Relaxed structures: Mg2Sc2Co

In Mg2Sc2Co, a fraction x of the Co atoms was replaced by Ni. Every composition used one cell of 10 atoms with 2 of these sites, and the atoms and the lattice relaxed.

Mg2Sc2Co (I4/mmm), spin-polarized, relaxed in PBEsol (VASP):
{"group": "I4/mmm", "cell": {"a": 3.114, "c": 20.159}, "sites": [["Co", "2a", 0, 0, 0], ["Mg", "4e", 0, 0, 0.1942], ["Sc", "4e", 0, 0, 0.4254]]}

Mg2Sc2Ni (Fmmm), relaxed in PBEsol (VASP):
{"group": "Fmmm", "cell": {"a": 4.469, "b": 4.47, "c": 19.777}, "sites": [["Mg", "8i", 0, 0, 0.1944], ["Ni", "4a", 0, 0, 0], ["Sc", "8i", 0, 0, 0.424]]}
